Relaxed structures: TiWO5

In TiWO5, every Ti atom was replaced by Mo, Ru or Hf. Each began in the structure of TiWO5, and the atoms and the lattice relaxed within its symmetry.

HfWO5 (Pmc21), relaxed in PBEsol (VASP):
{"group": "Pmc2_1", "cell": {"a": 3.539, "b": 11.114, "c": 6.01}, "sites": [["Hf", "2b", 0.5, 0.1086, 0.7497], ["O", "2a", 0, 0.1867, 0.7865], ["O", "2a", 0, 0.3737, 0.1917], ["O", "2b", 0.5, 0.0087, 0.0142], ["O", "2b", 0.5, 0.2537, 0.4501], ["O", "2b", 0.5, 0.4964, 0.5086], ["W", "2b", 0.5, 0.3856, 0.2992]]}

HfWO5 (Pmc21), held on the lattice of TiWO5, relaxed in PBEsol (VASP):
{"group": "Pmc2_1", "cell": {"a": 3.381, "b": 11.711, "c": 5.615}, "sites": [["Hf", "2b", 0.5, 0.1, 0.7454], ["O", "2a", 0, 0.1689, 0.8459], ["O", "2a", 0, 0.3557, 0.1752], ["O", "2b", 0.5, 0.0423, 0.422], ["O", "2b", 0.5, 0.277, 0.5187], ["O", "2b", 0.5, 0.493, 0.9862], ["W", "2b", 0.5, 0.3835, 0.3066]]}
